Relaxed structures: AgInGeO4

One point defect at a time was put into AgInGeO4: Ge vacancy; Ag-on-Ge antisite; O interstitial. The perfect cell has 28 atoms. Its lattice was held, and the atoms relaxed.

A neutral Ge vacancy in AgInGeO4 (I-4), 28-atom cell, spin-polarized, relaxed in r2SCAN (VASP):
{"group": "I-4", "cell": {"a": 7.694, "c": 15.55}, "sites": [["Ag", "8g", 0.1962, 0.764, 0.0705], ["Ge", "2b", 0, 0, 0.5], ["Ge", "2c", 0, 0.5, 0.25], ["Ge", "2d", 0, 0.5, 0.75], ["In", "8g", 0.2325, 0.7657, 0.3671], ["O", "8g", 0.0021, 0.8114, 0.565], ["O", "8g", 0.01, 0.3118, 0.3161], ["O", "8g", 0.032, 0.6908, 0.8112], ["O", "8g", 0.0722, 0.2382, 0.0401]]}

A neutral Ge vacancy in AgInGeO4 (I-4), 28-atom cell, spin-polarized, relaxed in PBEsol (VASP):
{"group": "I-4", "cell": {"a": 7.642, "c": 15.534}, "sites": [["Ag", "8g", 0.1951, 0.7576, 0.0694], ["Ge", "2b", 0, 0, 0.5], ["Ge", "2c", 0, 0.5, 0.25], ["Ge", "2d", 0, 0.5, 0.75], ["In", "8g", 0.2325, 0.7659, 0.3678], ["O", "8g", 0.007, 0.8102, 0.5656], ["O", "8g", 0.014, 0.3108, 0.3172], ["O", "8g", 0.0315, 0.6935, 0.8109], ["O", "8g", 0.0726, 0.2439, 0.0383]]}

A neutral Ag-on-Ge antisite in AgInGeO4 (I-4), 28-atom cell, relaxed in r2SCAN (VASP):
{"group": "I-4", "cell": {"a": 7.694, "c": 15.55}, "sites": [["Ag", "2a", 0, 0, 0], ["Ag", "8g", 0.2206, 0.7388, 0.1], ["Ge", "2b", 0, 0, 0.5], ["Ge", "2c", 0, 0.5, 0.25], ["Ge", "2d", 0, 0.5, 0.75], ["In", "8g", 0.2448, 0.2506, 0.6214], ["O", "8g", 0.0127, 0.1876, 0.5638], ["O", "8g", 0.0189, 0.6865, 0.3156], ["O", "8g", 0.0253, 0.6925, 0.8117], ["O", "8g", 0.0727, 0.2457, 0.0204]]}

A neutral Ag-on-Ge antisite in AgInGeO4 (I-4), 28-atom cell, relaxed in PBEsol (VASP):
{"group": "I-4", "cell": {"a": 7.642, "c": 15.534}, "sites": [["Ag", "2a", 0, 0, 0], ["Ag", "8g", 0.2186, 0.7343, 0.0984], ["Ge", "2b", 0, 0, 0.5], ["Ge", "2c", 0, 0.5, 0.25], ["Ge", "2d", 0, 0.5, 0.75], ["In", "8g", 0.2451, 0.2512, 0.6214], ["O", "8g", 0.0104, 0.1896, 0.5641], ["O", "8g", 0.0143, 0.688, 0.3167], ["O", "8g", 0.0231, 0.6956, 0.8113], ["O", "8g", 0.0774, 0.2458, 0.0173]]}

A neutral O interstitial in AgInGeO4 (I-4), 28-atom cell, spin-polarized, relaxed in r2SCAN (VASP):
29
Lattice="5.4401 5.4401 0 -5.4401 5.4401 0 0 -5.4401 7.7749" pbc="T T T"
Ag 0.102 5.544 0.066
Ag -5.337 5.188 0.398
O -3.551 6.419 0.79
O 3.638 4.287 0.867
O -1.727 4.223 1.073
O 1.909 6.732 1.111
O -0.732 0.834 1.828
Ge -2.606 5.456 1.958
Ge 2.92 5.572 2
O 1.591 4.468 2.579
O -1.414 6.459 2.753
O -3.779 4.717 3.042
O -2.133 0.786 3.679
In 0.174 5.476 3.704
Ag 2.755 2.809 3.836
Ag -2.808 2.858 3.843
In -0.059 0.22 3.863
O -0.821 -1.51 4.714
O -0.838 4.006 4.78
O -4.53 1.573 4.853
O 0.947 1.705 4.907
Ge -0.05 -2.696 5.741
Ge -0.018 2.855 5.821
O 4.159 1.839 6.592
O 1.064 -1.814 6.796
O -1.158 1.915 6.767
O 1.099 3.746 6.901
In 2.641 -2.715 7.721
In -2.664 -2.683 7.753

A neutral O interstitial in AgInGeO4 (I-4), 28-atom cell, spin-polarized, relaxed in PBEsol (VASP):
29
Lattice="5.4035 5.4035 0 -5.4035 5.4035 0 0 -5.4035 7.7671" pbc="T T T"
In -2.642 2.74 -0.001
Ag 0.099 5.51 0.098
Ag -5.296 5.133 0.416
O 3.629 4.243 0.848
O -3.539 6.361 0.766
O -1.67 4.201 1.075
O 1.862 6.674 1.103
O -0.722 0.832 1.818
Ge -2.579 5.426 1.956
Ge 2.898 5.526 1.996
O 1.583 4.409 2.591
O -1.407 6.448 2.767
O -3.759 4.665 3.025
O -2.128 0.804 3.676
In 0.177 5.445 3.715
Ag -2.798 2.847 3.807
Ag 2.738 2.794 3.833
In -0.059 0.229 3.858
O -0.844 -1.501 4.693
O -0.86 3.99 4.79
O -4.472 1.556 4.883
O 0.975 1.707 4.887
Ge -0.062 -2.673 5.737
Ge -0.011 2.839 5.813
O 4.113 1.809 6.584
O 1.038 -1.763 6.795
O -1.131 1.858 6.756
O 1.094 3.745 6.907
In 2.622 -2.706 7.663
